Relaxed structures: IrCo5

One point defect at a time was put into IrCo5: Co vacancy (site 1 of 5); Co vacancy (site 2 of 5); Ir-on-Co antisite (site 4 of 5). The perfect cell has 36 atoms. Its lattice was held, and the atoms relaxed.

IrCo5 (Cm), spin-polarized, relaxed in r2SCAN:
{"group": "Cm", "cell": {"a": 9.245, "b": 2.585, "c": 5.944, "beta": 105.21}, "sites": [["Co", "2a", 0.0515, 0, 0.5915], ["Co", "2a", 0.169, 0.5, 0.3377], ["Co", "2a", 0.3408, 0, 0.6584], ["Co", "2a", 0.3902, 0, 0.2764], ["Co", "2a", 0.4991, 0.5, 0.0051], ["Ir", "2a", 0.2183, 0.5, 0.9329]]}

A neutral Co vacancy (site 1 of 5) in IrCo5 (Cm), 36-atom cell, spin-polarized, relaxed in PBEsol:
35
Lattice="3.0717 3.815 5.7278 -3.0717 3.815 -5.7278 -9.1641 0 0.0069" pbc="T T T"
Ir -9.824 3.815 -5.389
Co -2.101 2.55 -3.754
Co -2.101 5.08 -3.754
Co -6.684 3.815 -3.746
Co -8.748 2.551 -3.424
Co -4.169 3.815 -3.4
Co -8.748 5.079 -3.424
Co -10.19 1.285 -1.91
Co -5.612 2.541 -1.911
Co -1.039 3.815 -1.918
Co -5.612 5.089 -1.911
Co -10.19 6.346 -1.91
Co -7.761 1.259 -1.588
Co -3.17 2.541 -1.579
Co -7.751 3.815 -1.597
Co -3.17 5.089 -1.579
Co -7.761 6.371 -1.588
Co -4.576 1.259 0.018
Co -9.166 2.562 -0.003
Co -4.587 3.815 0.011
Co -9.166 5.068 -0.003
Co -4.576 6.371 0.018
Ir -2.078 1.243 0.373
Ir -6.715 2.535 0.367
Ir -2.126 3.815 0.367
Ir -6.715 5.095 0.367
Ir -2.078 6.388 0.373
Co -3.602 2.529 1.97
Co 0.983 3.815 1.973
Co -3.602 5.101 1.97
Co -1.081 2.538 2.305
Co -5.671 3.815 2.31
Co -1.081 5.092 2.305
Co -2.517 3.815 3.804
Co -0.081 3.815 4.14

A neutral Co vacancy (site 1 of 5) in IrCo5 (Cm), 36-atom cell, spin-polarized, relaxed in r2SCAN:
35
Lattice="3.0834 3.8775 5.725 -3.0834 3.8775 -5.725 -9.2454 0 0.0318" pbc="T T T"
Ir -9.888 3.878 -5.357
Co -2.132 2.602 -3.768
Co -2.132 5.153 -3.768
Co -6.78 3.878 -3.73
Co -8.814 2.604 -3.378
Co -4.181 3.878 -3.362
Co -8.814 5.151 -3.378
Co -5.683 2.575 -1.91
Co -1.058 3.878 -1.923
Co -5.683 5.18 -1.91
Co -7.814 1.279 -1.564
Co -3.183 2.58 -1.556
Co -3.183 5.175 -1.556
Co -7.814 6.476 -1.564
Co -7.8 3.878 -1.546
Co -4.603 1.274 0.011
Co -9.229 2.542 -0.047
Co -4.584 3.878 -0.018
Co -9.229 5.213 -0.047
Co -4.603 6.481 0.011
Ir -2.089 1.265 0.404
Ir -6.742 2.58 0.413
Ir -2.098 3.878 0.401
Ir -6.742 5.175 0.413
Ir -2.089 6.49 0.404
Co 0.908 3.878 1.915
Co -3.675 2.577 1.965
Co -3.675 5.179 1.965
Co -1.093 2.572 2.355
Co -5.73 3.878 2.373
Co -1.093 5.183 2.355
Co 2.027 2.58 3.785
Co -2.537 3.878 3.794
Co 2.027 5.175 3.785
Co -0.072 3.878 4.152

A neutral Co vacancy (site 2 of 5) in IrCo5 (Cm), 36-atom cell, spin-polarized, relaxed in PBEsol:
35
Lattice="3.0717 3.815 5.7278 -3.0717 3.815 -5.7278 -9.1641 0 0.0069" pbc="T T T"
Ir -9.78 3.815 -5.362
Co -2.098 2.541 -3.759
Co -6.667 3.815 -3.751
Co -2.098 5.089 -3.759
Co -8.736 2.56 -3.406
Co -4.164 3.815 -3.423
Co -8.736 5.07 -3.406
Co -5.612 2.545 -1.908
Co -1.027 3.815 -1.915
Co -5.612 5.085 -1.908
Co -7.75 1.29 -1.586
Co -3.16 2.541 -1.601
Co -7.738 3.815 -1.581
Co -3.16 5.089 -1.601
Co -7.75 6.34 -1.586
Co -4.587 1.275 0.012
Co -9.157 2.544 0.011
Co -4.566 3.815 -0.005
Co -9.157 5.086 0.011
Co -4.587 6.355 0.012
Ir -2.119 1.275 0.352
Ir -6.684 2.563 0.41
Ir -2.117 3.815 0.361
Ir -6.684 5.067 0.41
Ir -2.119 6.355 0.352
Co -3.636 2.551 1.973
Co 0.955 3.815 1.987
Co -3.636 5.079 1.973
Co -1.104 2.54 2.306
Co -1.104 5.09 2.306
Co -7.096 2.565 3.782
Co -2.547 3.815 3.811
Co -7.096 5.065 3.782
Co -0.121 3.815 4.143
Co -6.093 3.815 5.729

A neutral Co vacancy (site 2 of 5) in IrCo5 (Cm), 36-atom cell, spin-polarized, relaxed in r2SCAN:
35
Lattice="3.0834 3.8775 5.725 -3.0834 3.8775 -5.725 -9.2454 0 0.0318" pbc="T T T"
Ir -9.822 3.878 -5.287
Co -2.157 2.577 -3.778
Co -6.76 3.878 -3.768
Co -2.157 5.178 -3.778
Co -4.212 3.878 -3.385
Co -8.787 2.558 -3.314
Co -8.787 5.197 -3.314
Co -5.673 2.577 -1.916
Co -10.292 3.878 -1.926
Co -5.673 5.179 -1.916
Co -3.167 2.582 -1.591
Co -3.167 5.173 -1.591
Co -7.796 1.291 -1.543
Co -7.787 3.878 -1.543
Co -7.796 6.464 -1.543
Co -4.611 1.296 -0.018
Co -9.215 2.583 -0.01
Co -4.592 3.878 -0.042
Co -9.215 5.172 -0.01
Co -4.611 6.459 -0.018
Ir -2.132 1.299 0.38
Ir -2.104 3.878 0.372
Ir -2.132 6.456 0.38
Ir -6.716 2.606 0.466
Ir -6.716 5.149 0.466
Co -3.715 2.612 1.969
Co 0.931 3.878 1.971
Co -3.715 5.143 1.969
Co -1.125 2.585 2.337
Co -1.125 5.17 2.337
Co -7.178 2.623 3.789
Co -2.585 3.878 3.823
Co -7.178 5.132 3.789
Co -0.127 3.878 4.147
Co -6.157 3.878 5.737

A neutral Ir-on-Co antisite (site 4 of 5) in IrCo5 (Cm), 36-atom cell, spin-polarized, relaxed in PBEsol:
36
Lattice="3.0717 3.815 5.7278 -3.0717 3.815 -5.7278 -9.1641 0 0.0069" pbc="T T T"
Co -3.068 3.815 -5.721
Ir -9.778 3.815 -5.357
Co -2.097 2.545 -3.756
Co -2.097 5.085 -3.756
Co -6.677 3.815 -3.742
Co -8.74 2.545 -3.42
Co -4.16 3.815 -3.42
Co -8.74 5.085 -3.42
Co -10.166 1.287 -1.912
Co -5.607 2.546 -1.912
Co -10.184 3.815 -1.915
Co -5.607 5.084 -1.912
Co -10.166 6.343 -1.912
Co -7.754 1.275 -1.587
Co -3.169 2.569 -1.59
Co -7.75 3.815 -1.589
Co -3.169 5.061 -1.59
Co -7.754 6.355 -1.587
Co -4.591 1.29 0.034
Co -9.16 2.543 0.008
Co -4.582 3.815 0.012
Co -9.16 5.087 0.008
Co -4.591 6.34 0.034
Ir -2.111 1.287 0.383
Ir -6.704 2.542 0.366
Ir -2.117 3.815 0.362
Ir -6.704 5.088 0.366
Ir -2.111 6.343 0.383
Co 0.995 3.815 1.937
Co -3.609 2.543 1.98
Co -3.609 5.087 1.98
Co -1.105 2.53 2.283
Co -5.67 3.815 2.312
Co -1.105 5.1 2.283
Co -2.579 3.815 3.808
Ir -0.106 3.815 4.125

A neutral Ir-on-Co antisite (site 4 of 5) in IrCo5 (Cm), 36-atom cell, spin-polarized, relaxed in r2SCAN:
36
Lattice="3.0834 3.8775 5.725 -3.0834 3.8775 -5.725 -9.2454 0 0.0318" pbc="T T T"
Ir -9.837 3.878 -5.307
Co -2.139 2.579 -3.767
Co -2.139 5.176 -3.767
Co -6.75 3.878 -3.738
Co -8.806 2.589 -3.368
Co -4.182 3.878 -3.383
Co -8.806 5.166 -3.368
Co -10.252 1.313 -1.906
Co -5.653 2.588 -1.917
Co -1.042 3.878 -1.936
Co -5.653 5.167 -1.917
Co -7.804 1.293 -1.556
Co -3.187 2.605 -1.572
Co -7.806 3.878 -1.561
Co -3.187 5.15 -1.572
Co -7.804 6.462 -1.556
Co -4.626 1.316 0.028
Co -9.23 2.588 0
Co -4.611 3.878 -0.005
Co -9.23 5.167 0
Co -4.626 6.439 0.028
Ir -2.115 1.304 0.407
Ir -6.748 2.586 0.399
Ir -2.128 3.878 0.387
Ir -6.748 5.169 0.399
Ir -2.115 6.451 0.407
Co 0.97 3.878 1.917
Co -3.676 2.585 1.98
Co -3.676 5.17 1.98
Co -1.129 2.57 2.307
Co -1.129 5.185 2.307
Co -5.728 3.878 2.362
Co -7.169 2.565 3.819
Co -2.614 3.878 3.814
Ir -0.102 3.878 4.14
Co -6.143 3.878 5.732
